Relaxed structures: AgCu

A uniaxial stress strained AgCu along [0001]. Positive strain is tensile. Indices refer to the conventional cell of the ordered crystal (R-3m). On the cubic axes of the simpler crystal in which Cu and Ag aren't told apart, [0001] is of the type <111>. The atoms and the rest of the lattice relaxed, so that the only stress is the imposed one.

AgCu (R-3m), relaxed in vdW-DF-cx (VASP):
{"group": "R-3m", "cell": {"a": 2.76, "c": 13.034}, "sites": [["Ag", "3b", 0, 0, 0.5], ["Cu", "3a", 0, 0, 0]]}

AgCu (R-3m), relaxed in SCAN+rVV10 (VASP):
{"group": "R-3m", "cell": {"a": 2.753, "c": 13.024}, "sites": [["Ag", "3b", 0, 0, 0.5], ["Cu", "3a", 0, 0, 0]]}

AgCu (R-3m), -1.5% uniaxial strain along [0001], relaxed in r2SCAN (VASP):
{"group": "R-3m", "cell": {"a": 2.79, "c": 12.9}, "sites": [["Ag", "3b", 0, 0, 0.5], ["Cu", "3a", 0, 0, 0]]}

AgCu (R-3m), -1.5% uniaxial strain along [0001], relaxed in PBEsol (GPAW):
{"group": "R-3m", "cell": {"a": 2.767, "c": 12.82}, "sites": [["Ag", "3b", 0, 0, 0.5], ["Cu", "3a", 0, 0, 0]]}

AgCu (R-3m), -1.5% uniaxial strain along [0001], relaxed in vdW-DF-cx (VASP):
{"group": "R-3m", "cell": {"a": 2.773, "c": 12.838}, "sites": [["Ag", "3b", 0, 0, 0.5], ["Cu", "3a", 0, 0, 0]]}

AgCu (R-3m), -1.5% uniaxial strain along [0001], relaxed in SCAN+rVV10 (VASP):
{"group": "R-3m", "cell": {"a": 2.766, "c": 12.826}, "sites": [["Ag", "3b", 0, 0, 0.5], ["Cu", "3a", 0, 0, 0]]}

AgCu (R-3m), -0.75% uniaxial strain along [0001], relaxed in r2SCAN (VASP):
{"group": "R-3m", "cell": {"a": 2.784, "c": 12.998}, "sites": [["Ag", "3b", 0, 0, 0.5], ["Cu", "3a", 0, 0, 0]]}

AgCu (R-3m), -0.75% uniaxial strain along [0001], relaxed in PBEsol (GPAW):
{"group": "R-3m", "cell": {"a": 2.761, "c": 12.918}, "sites": [["Ag", "3b", 0, 0, 0.5], ["Cu", "3a", 0, 0, 0]]}

AgCu (R-3m), -0.75% uniaxial strain along [0001], relaxed in vdW-DF-cx (VASP):
{"group": "R-3m", "cell": {"a": 2.766, "c": 12.936}, "sites": [["Ag", "3b", 0, 0, 0.5], ["Cu", "3a", 0, 0, 0]]}

AgCu (R-3m), -0.75% uniaxial strain along [0001], relaxed in SCAN+rVV10 (VASP):
{"group": "R-3m", "cell": {"a": 2.76, "c": 12.923}, "sites": [["Ag", "3b", 0, 0, 0.5], ["Cu", "3a", 0, 0, 0]]}

AgCu (R-3m), +0.75% uniaxial strain along [0001], relaxed in r2SCAN (VASP):
{"group": "R-3m", "cell": {"a": 2.772, "c": 13.195}, "sites": [["Ag", "3b", 0, 0, 0.5], ["Cu", "3a", 0, 0, 0]]}

AgCu (R-3m), +0.75% uniaxial strain along [0001], relaxed in PBEsol (GPAW):
{"group": "R-3m", "cell": {"a": 2.749, "c": 13.113}, "sites": [["Ag", "3b", 0, 0, 0.5], ["Cu", "3a", 0, 0, 0]]}

AgCu (R-3m), +0.75% uniaxial strain along [0001], relaxed in vdW-DF-cx (VASP):
{"group": "R-3m", "cell": {"a": 2.754, "c": 13.132}, "sites": [["Ag", "3b", 0, 0, 0.5], ["Cu", "3a", 0, 0, 0]]}

AgCu (R-3m), +0.75% uniaxial strain along [0001], relaxed in SCAN+rVV10 (VASP):
{"group": "R-3m", "cell": {"a": 2.748, "c": 13.119}, "sites": [["Ag", "3b", 0, 0, 0.5], ["Cu", "3a", 0, 0, 0]]}

AgCu (R-3m), +1.5% uniaxial strain along [0001], relaxed in r2SCAN (VASP):
{"group": "R-3m", "cell": {"a": 2.766, "c": 13.293}, "sites": [["Ag", "3b", 0, 0, 0.5], ["Cu", "3a", 0, 0, 0]]}

AgCu (R-3m), +1.5% uniaxial strain along [0001], relaxed in PBEsol (GPAW):
{"group": "R-3m", "cell": {"a": 2.744, "c": 13.211}, "sites": [["Ag", "3b", 0, 0, 0.5], ["Cu", "3a", 0, 0, 0]]}

AgCu (R-3m), +1.5% uniaxial strain along [0001], relaxed in vdW-DF-cx (VASP):
{"group": "R-3m", "cell": {"a": 2.749, "c": 13.229}, "sites": [["Ag", "3b", 0, 0, 0.5], ["Cu", "3a", 0, 0, 0]]}

AgCu (R-3m), +1.5% uniaxial strain along [0001], relaxed in SCAN+rVV10 (VASP):
{"group": "R-3m", "cell": {"a": 2.743, "c": 13.216}, "sites": [["Ag", "3b", 0, 0, 0.5], ["Cu", "3a", 0, 0, 0]]}

AgCu (R-3m), +1.5% uniaxial strain along [0001], other dimensions held, relaxed in r2SCAN (VASP):
{"group": "R-3m", "cell": {"a": 2.777, "c": 13.293}, "sites": [["Ag", "3b", 0, 0, 0.5], ["Cu", "3a", 0, 0, 0]]}

AgCu (R-3m), +1.5% uniaxial strain along [0001], other dimensions held, relaxed in PBEsol (GPAW):
{"group": "R-3m", "cell": {"a": 2.755, "c": 13.211}, "sites": [["Ag", "3b", 0, 0, 0.5], ["Cu", "3a", 0, 0, 0]]}

AgCu (R-3m), +1.5% uniaxial strain along [0001], other dimensions held, relaxed in vdW-DF-cx (VASP):
{"group": "R-3m", "cell": {"a": 2.76, "c": 13.229}, "sites": [["Ag", "3b", 0, 0, 0.5], ["Cu", "3a", 0, 0, 0]]}

AgCu (R-3m), +1.5% uniaxial strain along [0001], other dimensions held, relaxed in SCAN+rVV10 (VASP):
{"group": "R-3m", "cell": {"a": 2.754, "c": 13.216}, "sites": [["Ag", "3b", 0, 0, 0.5], ["Cu", "3a", 0, 0, 0]]}
